Relaxed structures: BaSrTi2O6

The amount of N in BaSrTi2O6 was varied, by putting it in place of one O atom (site 4 of 4) in cells of 40, 20 and 10 atoms. In each cell the atoms and the lattice relaxed.

BaSrTi2O6 (P4mm), relaxed in r2SCAN (VASP):
{"group": "P4mm", "cell": {"a": 3.95, "c": 7.977}, "sites": [["Ba", "1b", 0.5, 0.5, 0.2894], ["O", "1a", 0, 0, 0.2779], ["O", "1a", 0, 0, 0.7821], ["O", "2c", 0, 0.5, 0.0243], ["O", "2c", 0, 0.5, 0.5404], ["Sr", "1b", 0.5, 0.5, 0.7914], ["Ti", "1a", 0, 0, 0.0395], ["Ti", "1a", 0, 0, 0.5502]]}

N substituting for O (site 4 of 4) in BaSrTi2O6 (P4mm), 4.17% N, spin-polarized, relaxed in r2SCAN (VASP):
{"group": "I4mm", "cell": {"a": 7.914, "c": 15.941}, "sites": [["Ba", "8c", 0.2498, 0.2498, 0.6442], ["N", "2a", 0, 0, 0.3929], ["O", "2a", 0, 0, 0.1378], ["O", "2a", 0, 0, 0.6439], ["O", "2a", 0, 0, 0.8912], ["O", "4b", 0, 0.5, 0.1397], ["O", "4b", 0, 0.5, 0.3915], ["O", "8d", 0, 0.2503, 0.2704], ["O", "8d", 0, 0.2505, 0.5135], ["O", "8d", 0, 0.2506, 0.0123], ["O", "8d", 0, 0.2508, 0.771], ["Sr", "8c", 0.2467, 0.2467, 0.8947], ["Ti", "2a", 0, 0, 0.0182], ["Ti", "2a", 0, 0, 0.2731], ["Ti", "2a", 0, 0, 0.517], ["Ti", "2a", 0, 0, 0.7713], ["Ti", "4b", 0, 0.5, 0.0193], ["Ti", "4b", 0, 0.5, 0.2746]]}

N substituting for O (site 4 of 4) in BaSrTi2O6 (P4mm), 4.17% N, spin-polarized, relaxed in PBEsol (VASP):
{"group": "I4mm", "cell": {"a": 7.873, "c": 15.832}, "sites": [["Ba", "8c", 0.2499, 0.2499, 0.6441], ["N", "2a", 0, 0, 0.3931], ["O", "2a", 0, 0, 0.1383], ["O", "2a", 0, 0, 0.6442], ["O", "2a", 0, 0, 0.8915], ["O", "4b", 0, 0.5, 0.1404], ["O", "4b", 0, 0.5, 0.3918], ["O", "8d", 0, 0.2504, 0.2701], ["O", "8d", 0, 0.2506, 0.5139], ["O", "8d", 0, 0.2507, 0.0126], ["O", "8d", 0, 0.2508, 0.7707], ["Sr", "8c", 0.2469, 0.2469, 0.8945], ["Ti", "2a", 0, 0, 0.0182], ["Ti", "2a", 0, 0, 0.2733], ["Ti", "2a", 0, 0, 0.5163], ["Ti", "2a", 0, 0, 0.7706], ["Ti", "4b", 0, 0.5, 0.0192], ["Ti", "4b", 0, 0.5, 0.2738]]}

N substituting for O (site 4 of 4) in BaSrTi2O6 (P4mm), 8.33% N, spin-polarized, relaxed in r2SCAN (VASP):
20
Lattice="3.9612 -3.9612 0 3.9612 3.9612 0 -3.9612 0 7.9753" pbc="T T T"
O 3.961 -1.979 0.226
O 1.982 0 0.226
O 5.94 0 0.226
O 3.961 1.979 0.226
Ti 0 0 0.262
Ti 3.961 0 0.256
O 0 0 2.223
Ba 1.981 -1.981 2.283
O 3.961 0 2.328
Ba 1.981 1.981 2.283
O 0 -1.978 4.331
O -1.978 0 4.331
Ti 0 0 4.318
O 1.978 0 4.331
Ti 3.961 0 4.312
O 0 1.978 4.331
Sr 1.981 -1.981 6.272
N 0 0 6.268
O 3.961 0 6.264
Sr 1.981 1.981 6.272

N substituting for O (site 4 of 4) in BaSrTi2O6 (P4mm), 8.33% N, spin-polarized, relaxed in PBEsol (VASP):
20
Lattice="3.9398 -3.9398 0 3.9398 3.9398 0 -3.9398 0 7.9284" pbc="T T T"
O 3.94 -1.968 0.231
O 1.972 0 0.231
Ti 3.94 0 0.239
O 5.908 0 0.231
O 3.94 1.968 0.231
Ti 0 0 0.263
O 0 0 2.211
Ba 1.97 -1.97 2.268
O 3.94 0 2.322
Ba 1.97 1.97 2.268
O 0 -1.968 4.303
O -1.968 0 4.303
Ti 0 0 4.298
O 1.968 0 4.303
Ti 3.94 0 4.275
O 0 1.968 4.303
Sr 1.97 -1.97 6.232
N 0 0 6.232
O 3.94 0 6.231
Sr 1.97 1.97 6.232

N substituting for O (site 4 of 4) in BaSrTi2O6 (P4mm), 16.7% N, spin-polarized, relaxed in r2SCAN (VASP):
10
Lattice="-3.9702 0 0 0 -3.9702 0 0 0 8.0107" pbc="T T T"
O 0 -1.985 0.225
O -1.985 0 0.225
Ti 0 0 0.255
Ba -1.985 -1.985 2.291
O 0 0 2.291
Ti 0 0 4.328
O 0 -1.985 4.357
O -1.985 0 4.357
Sr -1.985 -1.985 6.296
N 0 0 6.296

N substituting for O (site 4 of 4) in BaSrTi2O6 (P4mm), 16.7% N, spin-polarized, relaxed in PBEsol (VASP):
10
Lattice="-3.9477 0 0 0 -3.9477 0 0 0 7.96" pbc="T T T"
O 0 -1.974 0.227
O -1.974 0 0.227
Ti 0 0 0.25
Ba -1.974 -1.974 2.277
O 0 0 2.277
O 0 -1.974 4.326
O -1.974 0 4.326
Ti 0 0 4.303
Sr -1.974 -1.974 6.257
N 0 0 6.257
